Relaxed structures: Ni3Cu3Sn2

In Ni3Cu3Sn2, every Cu atom was replaced by Ag or Au. Each began in the structure of Ni3Cu3Sn2, and the atoms and the lattice relaxed within its symmetry.

Ni3Ag3Sn2 (Pm), relaxed in PBE (VASP):
{"group": "Pm", "cell": {"a": 5.563, "b": 4.349, "c": 5.593, "beta": 107.62}, "sites": [["Ag", "1a", 0.9083, 0, 0.1268], ["Ag", "1b", 0.1141, 0.5, 0.8801], ["Ag", "1b", 0.6095, 0.5, 0.8472], ["Ni", "1a", 0.4086, 0, 0.1692], ["Ni", "1a", 0.7969, 0, 0.6163], ["Ni", "1b", 0.1945, 0.5, 0.3721], ["Sn", "1a", 0.2922, 0, 0.6309], ["Sn", "1b", 0.6759, 0.5, 0.3576]]}

Ni3Au3Sn2 (Pm), relaxed in PBE (VASP):
{"group": "Pm", "cell": {"a": 5.602, "b": 4.289, "c": 5.628, "beta": 106.37}, "sites": [["Au", "1a", 0.1387, 0, 0.9113], ["Au", "1b", 0.8456, 0.5, 0.6031], ["Au", "1b", 0.8725, 0.5, 0.1091], ["Ni", "1a", 0.1718, 0, 0.4085], ["Ni", "1a", 0.6281, 0, 0.7991], ["Ni", "1b", 0.3588, 0.5, 0.2006], ["Sn", "1a", 0.626, 0, 0.2894], ["Sn", "1b", 0.3585, 0.5, 0.679]]}

Ni3Au3Sn2 (Pm), held on the lattice of Ni3Cu3Sn2, relaxed in PBE (VASP):
{"group": "Pm", "cell": {"a": 5.363, "b": 4.318, "c": 5.41, "beta": 118.88}, "sites": [["Au", "1a", 0.8533, 0, 0.1603], ["Au", "1b", 0.1602, 0.5, 0.8544], ["Au", "1b", 0.66, 0.5, 0.8303], ["Ni", "1a", 0.3476, 0, 0.1732], ["Ni", "1a", 0.8285, 0, 0.6495], ["Ni", "1b", 0.1691, 0.5, 0.3421], ["Sn", "1a", 0.3223, 0, 0.6488], ["Sn", "1b", 0.6588, 0.5, 0.3413]]}
